Relaxed structures: Fe2Co2Pd3

In Fe2Co2Pd3, every Co atom was replaced by Mn, Rh or Ir. Each began in the structure of Fe2Co2Pd3, and the atoms and the lattice relaxed within its symmetry.

Fe2Mn2Pd3 (R3m), spin-polarized, not the ground state, relaxed in r2SCAN:
{"group": "R3m", "cell": {"a": 2.763, "c": 45.149}, "sites": [["Fe", "3a", 0, 0, 0.7152], ["Fe", "3a", 0, 0, 0.857], ["Mn", "3a", 0, 0, 0.4281], ["Mn", "3a", 0, 0, 0.5699], ["Pd", "3a", 0, 0, 0.0028], ["Pd", "3a", 0, 0, 0.1434], ["Pd", "3a", 0, 0, 0.2837]]}

Fe2Rh2Pd3 (R3m), spin-polarized, relaxed in r2SCAN (doubtful):
{"group": "R3m", "cell": {"a": 2.739, "c": 45.42}, "sites": [["Fe", "3a", 0, 0, 0.1429], ["Fe", "3a", 0, 0, 0.2845], ["Pd", "3a", 0, 0, 0.7146], ["Pd", "3a", 0, 0, 0.8554], ["Pd", "3a", 0, 0, 0.9966], ["Rh", "3a", 0, 0, 0.4322], ["Rh", "3a", 0, 0, 0.5738]]}

Fe2Ir2Pd3 (R3m), spin-polarized, relaxed in r2SCAN (doubtful):
{"group": "R3m", "cell": {"a": 2.728, "c": 45.853}, "sites": [["Fe", "3a", 0, 0, 0.143], ["Fe", "3a", 0, 0, 0.285], ["Ir", "3a", 0, 0, 0.4317], ["Ir", "3a", 0, 0, 0.5737], ["Pd", "3a", 0, 0, 0.7145], ["Pd", "3a", 0, 0, 0.8553], ["Pd", "3a", 0, 0, 0.9969]]}

Fe2Ir2Pd3 (R3m), held on the lattice of Fe2Co2Pd3, spin-polarized, relaxed in PBEsol:
{"group": "R3m", "cell": {"a": 2.668, "c": 43.419}, "sites": [["Fe", "3a", 0, 0, 0.1429], ["Fe", "3a", 0, 0, 0.2851], ["Ir", "3a", 0, 0, 0.4316], ["Ir", "3a", 0, 0, 0.5734], ["Pd", "3a", 0, 0, 0.7143], ["Pd", "3a", 0, 0, 0.8555], ["Pd", "3a", 0, 0, 0.9972]]}

Fe2Ir2Pd3 (R3m), held on the lattice of Fe2Co2Pd3, spin-polarized, relaxed in r2SCAN (doubtful):
{"group": "R3m", "cell": {"a": 2.74, "c": 42.89}, "sites": [["Fe", "3a", 0, 0, 0.7146], ["Fe", "3a", 0, 0, 0.8568], ["Ir", "3a", 0, 0, 0.4265], ["Ir", "3a", 0, 0, 0.5685], ["Pd", "3a", 0, 0, 0.0029], ["Pd", "3a", 0, 0, 0.1449], ["Pd", "3a", 0, 0, 0.2858]]}
